Relaxed structures: TlGeSbBr6

One point defect at a time was put into TlGeSbBr6: Br interstitial; Li interstitial; Cu interstitial. The perfect cell has 27 atoms. Its lattice was held, and the atoms relaxed.

TlGeSbBr6 (P312), relaxed in r2SCAN+D3(BJ) (our DFT code):
{"group": "P312", "cell": {"a": 7.197, "c": 7.065}, "sites": [["Br", "6l", 0.001, 0.3706, 0.2333], ["Ge", "1c", "1/3", "2/3", 0], ["Sb", "1e", "2/3", "1/3", 0], ["Tl", "1b", 0, 0, 0.5]]}

TlGeSbBr6 (P312), relaxed in LDA (SIESTA):
{"group": "P312", "cell": {"a": 7.139, "c": 6.648}, "sites": [["Br", "6l", 0.0034, 0.3812, 0.7522], ["Ge", "1d", "1/3", "2/3", 0.5], ["Sb", "1f", "2/3", "1/3", 0.5], ["Tl", "1a", 0, 0, 0]]}

A neutral Br interstitial in TlGeSbBr6 (P312), 27-atom cell, relaxed in r2SCAN (our DFT code):
{"group": "R32", "cell": {"a": 12.502, "c": 21.768}, "sites": [["Br", "3a", 0, 0, 0], ["Br", "18f", 0.0475, 0.521, 0.5785], ["Br", "18f", 0.0851, 0.5422, 0.2566], ["Br", "18f", 0.0886, 0.5449, 0.9302], ["Ge", "9d", 0, 0.3343, 0], ["Sb", "9d", 0, 0.6677, 0], ["Tl", "3b", 0, 0, 0.5], ["Tl", "6c", 0, 0, 0.141]]}

A neutral Br interstitial in TlGeSbBr6 (P312), 27-atom cell, relaxed in PBEsol (our DFT code):
{"group": "R32", "cell": {"a": 12.36, "c": 21.394}, "sites": [["Br", "3a", 0, 0, 0], ["Br", "18f", 0.048, 0.5205, 0.5774], ["Br", "18f", 0.0849, 0.5414, 0.2554], ["Br", "18f", 0.0902, 0.5453, 0.9294], ["Ge", "9d", 0, 0.3342, 0], ["Sb", "9d", 0, 0.6686, 0], ["Tl", "3b", 0, 0, 0.5], ["Tl", "6c", 0, 0, 0.1414]]}

A neutral Br interstitial in TlGeSbBr6 (P312), 27-atom cell, relaxed in r2SCAN+D3(BJ) (our DFT code):
{"group": "R32", "cell": {"a": 12.465, "c": 21.194}, "sites": [["Br", "3a", 0, 0, 0], ["Br", "18f", 0.0473, 0.5197, 0.5774], ["Br", "18f", 0.0807, 0.5398, 0.2533], ["Br", "18f", 0.0891, 0.5458, 0.9284], ["Ge", "9d", 0, 0.3336, 0], ["Sb", "9d", 0, 0.6689, 0], ["Tl", "3b", 0, 0, 0.5], ["Tl", "6c", 0, 0, 0.1458]]}

A neutral Br interstitial in TlGeSbBr6 (P312), 27-atom cell, relaxed in LDA (SIESTA):
{"group": "R32", "cell": {"a": 12.366, "c": 19.944}, "sites": [["Br", "3a", 0, 0, 0], ["Br", "18f", 0.0547, 0.5238, 0.5752], ["Br", "18f", 0.0731, 0.5349, 0.2462], ["Br", "18f", 0.0908, 0.5445, 0.9225], ["Ge", "9d", 0, 0.3331, 0], ["Sb", "9d", 0, 0.6688, 0], ["Tl", "3b", 0, 0, 0.5], ["Tl", "6c", 0, 0, 0.1526]]}

A neutral Li interstitial in TlGeSbBr6 (P312), 27-atom cell, spin-polarized, relaxed in r2SCAN (our DFT code):
{"group": "R32", "cell": {"a": 12.502, "c": 21.768}, "sites": [["Br", "18f", 0.0773, 0.5285, 0.9224], ["Br", "18f", 0.1008, 0.5501, 0.2635], ["Br", "18f", 0.1011, 0.8869, 0.9269], ["Ge", "9d", 0, 0.3388, 0], ["Li", "3a", 0, 0, 0], ["Sb", "9d", 0, 0.6704, 0], ["Tl", "3b", 0, 0, 0.5], ["Tl", "6c", 0, 0, 0.1801]]}

A neutral Li interstitial in TlGeSbBr6 (P312), 27-atom cell, spin-polarized, relaxed in PBEsol (our DFT code):
{"group": "R32", "cell": {"a": 12.36, "c": 21.394}, "sites": [["Br", "18f", 0.0804, 0.5352, 0.9223], ["Br", "18f", 0.0976, 0.5478, 0.2609], ["Br", "18f", 0.1071, 0.2155, 0.9273], ["Ge", "9d", 0, 0.3307, 0], ["Li", "3a", 0, 0, 0], ["Sb", "9d", 0, 0.6657, 0], ["Tl", "3b", 0, 0, 0.5], ["Tl", "6c", 0, 0, 0.1787]]}

A neutral Li interstitial in TlGeSbBr6 (P312), 27-atom cell, spin-polarized, relaxed in r2SCAN+D3(BJ) (our DFT code):
{"group": "R32", "cell": {"a": 12.465, "c": 21.194}, "sites": [["Br", "18f", 0.0727, 0.5266, 0.9194], ["Br", "18f", 0.1001, 0.5496, 0.262], ["Br", "18f", 0.1031, 0.8879, 0.925], ["Ge", "9d", 0, 0.3362, 0], ["Li", "3a", 0, 0, 0], ["Sb", "9d", 0, 0.6688, 0], ["Tl", "3b", 0, 0, 0.5], ["Tl", "6c", 0, 0, 0.1827]]}

A neutral Li interstitial in TlGeSbBr6 (P312), 27-atom cell, spin-polarized, relaxed in LDA (SIESTA) (doubtful):
{"group": "R32", "cell": {"a": 12.366, "c": 19.944}, "sites": [["Br", "18f", 0.0617, 0.5247, 0.9125], ["Br", "18f", 0.09, 0.5428, 0.254], ["Br", "18f", 0.1055, 0.2132, 0.922], ["Ge", "9d", 0, 0.3277, 0], ["Li", "3a", 0, 0, 0], ["Sb", "9d", 0, 0.6658, 0], ["Tl", "3b", 0, 0, 0.5], ["Tl", "6c", 0, 0, 0.1906]]}

A neutral Cu interstitial in TlGeSbBr6 (P312), 27-atom cell, spin-polarized, relaxed in r2SCAN (our DFT code):
{"group": "R32", "cell": {"a": 12.502, "c": 21.768}, "sites": [["Br", "18f", 0.0772, 0.5242, 0.9223], ["Br", "18f", 0.0937, 0.8877, 0.9295], ["Br", "18f", 0.1, 0.5501, 0.2632], ["Cu", "3a", 0, 0, 0], ["Ge", "9d", 0, 0.338, 0], ["Sb", "9d", 0, 0.6705, 0], ["Tl", "3b", 0, 0, 0.5], ["Tl", "6c", 0, 0, 0.1814]]}

A neutral Cu interstitial in TlGeSbBr6 (P312), 27-atom cell, spin-polarized, relaxed in PBEsol (our DFT code):
{"group": "R32", "cell": {"a": 12.36, "c": 21.394}, "sites": [["Br", "18f", 0.0806, 0.5332, 0.9225], ["Br", "18f", 0.0965, 0.5474, 0.2605], ["Br", "18f", 0.1024, 0.8952, 0.9303], ["Cu", "3a", 0, 0, 0], ["Ge", "9d", 0, 0.3302, 0], ["Sb", "9d", 0, 0.6655, 0], ["Tl", "3b", 0, 0, 0.5], ["Tl", "6c", 0, 0, 0.179]]}

A neutral Cu interstitial in TlGeSbBr6 (P312), 27-atom cell, spin-polarized, relaxed in r2SCAN+D3(BJ) (our DFT code):
{"group": "R32", "cell": {"a": 12.465, "c": 21.194}, "sites": [["Br", "18f", 0.0717, 0.5215, 0.9191], ["Br", "18f", 0.0949, 0.888, 0.9276], ["Br", "18f", 0.1001, 0.55, 0.262], ["Cu", "3a", 0, 0, 0], ["Ge", "9d", 0, 0.3361, 0], ["Sb", "9d", 0, 0.6694, 0], ["Tl", "3b", 0, 0, 0.5], ["Tl", "6c", 0, 0, 0.1844]]}

A neutral Cu interstitial in TlGeSbBr6 (P312), 27-atom cell, spin-polarized, relaxed in LDA (SIESTA) (doubtful):
{"group": "R32", "cell": {"a": 12.366, "c": 19.944}, "sites": [["Br", "18f", 0.0615, 0.5225, 0.9123], ["Br", "18f", 0.09, 0.5432, 0.2542], ["Br", "18f", 0.102, 0.897, 0.9253], ["Cu", "3a", 0, 0, 0], ["Ge", "9d", 0, 0.327, 0], ["Sb", "9d", 0, 0.665, 0], ["Tl", "3b", 0, 0, 0.5], ["Tl", "6c", 0, 0, 0.1909]]}
